Computed properties of Fe3RhPt2 (P3m1)

Fe3RhPt2 was derived from Ru3RhPt2 (P3m1; itself made from Ru by substitution) by replacing Ru by Fe.

Our DFT code relaxed the cell in r2SCAN, with our DFT code's soft PAW datasets, plane waves to 500 eV, Gaussian smearing of 0.1 eV. A copy was also relaxed with the hybrid HSE06 (our DFT code) and PBEsol (our DFT code).

Computing times, on virtual CPUs of a shared AMD EPYC server
Method | k-points | One run
r2SCAN (our DFT code) | 16×16×3 | 3.1 min on 1 CPU
PBEsol (our DFT code) | 16×16×3 | 98 s on 1 CPU
rMS-RPBEl (VASP) | 16×16×3 | not given
r2SCAN (our DFT code, second run) | 16×16×3 | 1.9 min on 1 CPU
HSE06 (our DFT code) | 13×13×3 | 94 s on 12 CPUs
HISS (our DFT code) | 13×13×3 | 82 s on 12 CPUs
PBEsol+DMFT (w2dynamics) | 20×20×4 | not given
One run is the wall time to compute the 6-atom cell from scratch, at fixed geometry with those k-points, plus any analysis of its bands, orbitals and charges, which differs between methods. DMFT's k-points and times are for primitive cells, which can have fewer atoms, and one run covers its bands and all the iterations of its loop.

r2SCAN tends to overstate a metal's moments. HSE06 tends to make a metal's bands too wide and its moments too large, so a GGA is often nearer to measurement. The density of states is a broadened average over interpolated bands, and can be 20% or more from the value at the Fermi level itself. Bulk Fe3RhPt2 was computed with parallel spins. At its relaxed geometry under PBEsol, the lower of two antiparallel starts ends within 15 meV per magnetic atom, so the true order is left open.

Property | Method and value
Formation energy (eV/atom) | r2SCAN gives 0.004, HSE06 gives −0.111, PBEsol gives 0.094
Spin moment per atom (μB) | r2SCAN gives 1.67, HSE06 gives 1.90, PBEsol gives 1.38
Volume per atom (Å³) | r2SCAN gives 13.79, HSE06 gives 14.05, PBEsol gives 13.28
Density of states at E_F (states/eV per atom) | r2SCAN gives 0.91, HSE06 gives 0.44, PBEsol gives 1.38

It has no band gap in r2SCAN, and the states at the Fermi level are mainly Fe d, Pt d and Rh d. It has none in HSE06 or HISS either. Dynamical mean-field theory (PBEsol+DMFT in w2dynamics; U = 6.6 eV and J = 0.82 eV on Fe d; U = 4.5 eV and J = 0.67 eV on Rh d) describes the paramagnet at 600 K. Such results depend on U and J. The paramagnet is a bad metal, in which d electrons of Fe scatter too strongly to form quasiparticles, so it has no mass enhancement. It has unscreened d moments of up to 2.4 μB.

At 0 K, the machine-learned potential MACE-MPA-0 finds no imaginary vibration at the zone centre.

The crystal is trigonal (P3m1). Its primitive cell in extended XYZ format, in Å:
6
Lattice="2.6957 0 0 -1.3478 2.3345 0 0 0 13.1464" pbc="T T T"
Fe 1.348 0.778 1.003
Fe 1.348 0.778 10.01
Fe 0 0 12.11
Rh 0 0 3.032
Pt 1.348 0.778 5.396
Pt 0 0 7.888